Relaxed structures: NbMoCN

The amount of O in NbMoCN was varied, by putting it in place of one N atom in cells of 28 and 16 atoms. In each cell the atoms and the lattice relaxed.

O substituting for N in NbMoCN (R3m), 14.3% O, relaxed in PBE (Quantum ESPRESSO):
{"group": "R3", "cell": {"a": 8.29, "c": 15.413}, "sites": [["C", "3a", 0, 0, 0.8494], ["C", "9b", 0.0513, 0.238, 0.5236], ["C", "9b", 0.1383, 0.7113, 0.8667], ["Mo", "3a", 0, 0, 0.5946], ["Mo", "9b", 0.0423, 0.2505, 0.2585], ["Mo", "9b", 0.1616, 0.7201, 0.5961], ["N", "9b", 0.0507, 0.2379, 0.0276], ["N", "9b", 0.142, 0.7192, 0.3617], ["Nb", "3a", 0, 0, 0.1166], ["Nb", "9b", 0.0525, 0.2444, 0.775], ["Nb", "9b", 0.1342, 0.7138, 0.1141], ["O", "3a", 0, 0, 0.3691]]}

O substituting for N in NbMoCN (R3m), 25% O, relaxed in PBE (Quantum ESPRESSO):
{"group": "R3m", "cell": {"a": 6.273, "c": 15.542}, "sites": [["C", "3a", 0, 0, 0.9996], ["C", "9b", 0.0019, 0.501, 0.0041], ["Mo", "3a", 0, 0, 0.7366], ["Mo", "9b", 0.0122, 0.5061, 0.7335], ["N", "9b", 0.0006, 0.5003, 0.5056], ["Nb", "3a", 0, 0, 0.2553], ["Nb", "9b", 0.1675, 0.335, 0.5888], ["O", "3a", 0, 0, 0.5123]]}
